Relaxed structures: Cr2GaC

In Cr2GaC, every Cr atom was replaced by Fe or W. Each began in the structure of Cr2GaC, and the atoms and the lattice relaxed within its symmetry.

Cr2GaC (P63/mmc), relaxed in r2SCAN (our DFT code):
{"group": "P6_3/mmc", "cell": {"a": 2.846, "c": 12.413}, "sites": [["C", "2a", 0, 0, 0], ["Cr", "4f", "1/3", "2/3", 0.5851], ["Ga", "2c", "1/3", "2/3", 0.25]]}

Cr2GaC (P63/mmc), relaxed in BLYP (VASP):
{"group": "P6_3/mmc", "cell": {"a": 2.932, "c": 12.556}, "sites": [["C", "2a", 0, 0, 0], ["Cr", "4f", "1/3", "2/3", 0.5835], ["Ga", "2c", "1/3", "2/3", 0.25]]}

Cr2GaC (P63/mmc), relaxed in MS1 (VASP):
{"group": "P6_3/mmc", "cell": {"a": 2.851, "c": 12.358}, "sites": [["C", "2a", 0, 0, 0], ["Cr", "4f", "1/3", "2/3", 0.5857], ["Ga", "2c", "1/3", "2/3", 0.25]]}

Cr2GaC (P63/mmc), relaxed in HSE06 (our DFT code):
{"group": "P6_3/mmc", "cell": {"a": 2.828, "c": 12.317}, "sites": [["C", "2a", 0, 0, 0], ["Cr", "4f", "1/3", "2/3", 0.5849], ["Ga", "2c", "1/3", "2/3", 0.25]]}

Fe2GaC (P63/mmc), spin-polarized, not the ground state, relaxed in PBEsol (our DFT code):
{"group": "P6_3/mmc", "cell": {"a": 2.842, "c": 11.768}, "sites": [["C", "2a", 0, 0, 0], ["Fe", "4f", "1/3", "2/3", 0.5817], ["Ga", "2c", "1/3", "2/3", 0.25]]}

Fe2GaC (P63/mmc), spin-polarized, not the ground state, relaxed in MS1 (VASP):
{"group": "P6_3/mmc", "cell": {"a": 2.824, "c": 12.204}, "sites": [["C", "2a", 0, 0, 0], ["Fe", "4f", "1/3", "2/3", 0.5842], ["Ga", "2c", "1/3", "2/3", 0.25]]}

W2GaC (P63/mmc), relaxed in BLYP (VASP):
{"group": "P6_3/mmc", "cell": {"a": 3.154, "c": 13.139}, "sites": [["C", "2a", 0, 0, 0], ["Ga", "2c", "1/3", "2/3", 0.25], ["W", "4f", "1/3", "2/3", 0.5884]]}

W2GaC (P63/mmc), relaxed in MS1 (VASP):
{"group": "P6_3/mmc", "cell": {"a": 3.04, "c": 13.107}, "sites": [["C", "2a", 0, 0, 0], ["Ga", "2c", "1/3", "2/3", 0.25], ["W", "4f", "1/3", "2/3", 0.59]]}

W2GaC (P63/mmc), relaxed in HSE06 (our DFT code):
{"group": "P6_3/mmc", "cell": {"a": 3.04, "c": 13.161}, "sites": [["C", "2a", 0, 0, 0], ["Ga", "2c", "1/3", "2/3", 0.25], ["W", "4f", "1/3", "2/3", 0.5887]]}

W2GaC (P63/mmc), held on the lattice of Cr2GaC, relaxed in r2SCAN (our DFT code):
{"group": "P6_3/mmc", "cell": {"a": 2.846, "c": 12.412}, "sites": [["C", "2a", 0, 0, 0], ["Ga", "2c", "1/3", "2/3", 0.25], ["W", "4f", "1/3", "2/3", 0.597]]}

W2GaC (P63/mmc), held on the lattice of Cr2GaC, relaxed in PBEsol (our DFT code):
{"group": "P6_3/mmc", "cell": {"a": 2.831, "c": 12.385}, "sites": [["C", "2a", 0, 0, 0], ["Ga", "2c", "1/3", "2/3", 0.25], ["W", "4f", "1/3", "2/3", 0.597]]}

W2GaC (P63/mmc), held on the lattice of Cr2GaC, relaxed in MS1 (VASP):
{"group": "P6_3/mmc", "cell": {"a": 2.851, "c": 12.359}, "sites": [["C", "2a", 0, 0, 0], ["Ga", "2c", "1/3", "2/3", 0.25], ["W", "4f", "1/3", "2/3", 0.5971]]}
